Relaxed structures: HfZr3O8

In HfZr3O8, a fraction x of the Zr atoms was replaced by Ti. Every composition used one cell of 12 atoms with 3 of these sites, and the atoms and the lattice relaxed.

HfZrTi2O8 (I-4), unstable to distortion according to a learned potential, relaxed in r2SCAN (VASP):
{"group": "I-4", "cell": {"a": 4.951, "c": 10.43}, "sites": [["Hf", "2a", 0, 0, 0], ["O", "8g", 0.1855, 0.767, 0.8376], ["O", "8g", 0.1892, 0.2664, 0.4139], ["Ti", "2b", 0, 0, 0.5], ["Ti", "2d", 0, 0.5, 0.75], ["Zr", "2c", 0, 0.5, 0.25]]}

HfTi3O8 (I-42m), unstable to distortion according to a learned potential, relaxed in r2SCAN (VASP):
{"group": "I-42m", "cell": {"a": 4.847, "c": 10.376}, "sites": [["Hf", "2a", 0, 0, 0], ["O", "8i", 0.2191, 0.2191, 0.168], ["O", "8i", 0.2317, 0.2317, 0.4112], ["Ti", "2b", 0, 0, 0.5], ["Ti", "4d", 0, 0.5, 0.25]]}
